Sc4LiPb (P-6m2)

This crystal was built from Sc4ZnPb (P-6m2; itself made from Zr2Al by substitution) by replacing Zn by Li.

How was it computed?
The geometry is from PBEsol (VASP, 520 eV cutoff) under symmetry constraints. Values from the machine-learned potential SevenNet-0 follow a separate relaxation.

Computing times, on virtual CPUs of a shared server
Method | k-points | One run
PBEsol (VASP) | 9×9×6 | 3.2 min on 1 CPU
SevenNet-0 | n/a | under 1 s on 1 CPU
One run is the wall time to compute the 6-atom cell from scratch, at fixed geometry with those k-points, plus any analysis of its bands, orbitals and charges, which differs between methods.

A machine-learned potential finds that this structure, once disturbed, distorts and gains at least 39 meV per atom. The density of states is a broadened average over interpolated bands, and can be 20% or more from the value at the Fermi level itself.

Where are the atoms?
Hexagonal, P-6m2 (No. 187), with a = 4.979 Å, c = 6.290 Å
Sc 2i (2/3, 1/3, 0.252), 1b (0, 0, 1/2), 1c (1/3, 2/3, 0)
Li 1d (1/3, 2/3, 1/2)
Pb 1a (0, 0, 0)

What does the calculation predict?
Property | PBEsol | SevenNet-0
Formation energy (eV/atom) | −0.085 | −0.125
Volume per atom (Å³) | 22.51 | 23.49
Bulk modulus (GPa) | n/a | 55
Density of states at E_F (states/eV per atom) | 1.55 | n/a

It has no band gap in PBEsol, and the states at the Fermi level are mainly Sc d.

What is known of its stability?
At 0 K, SevenNet-0 finds it unstable, with imaginary vibration at the zone centre (down to 55i cm⁻¹).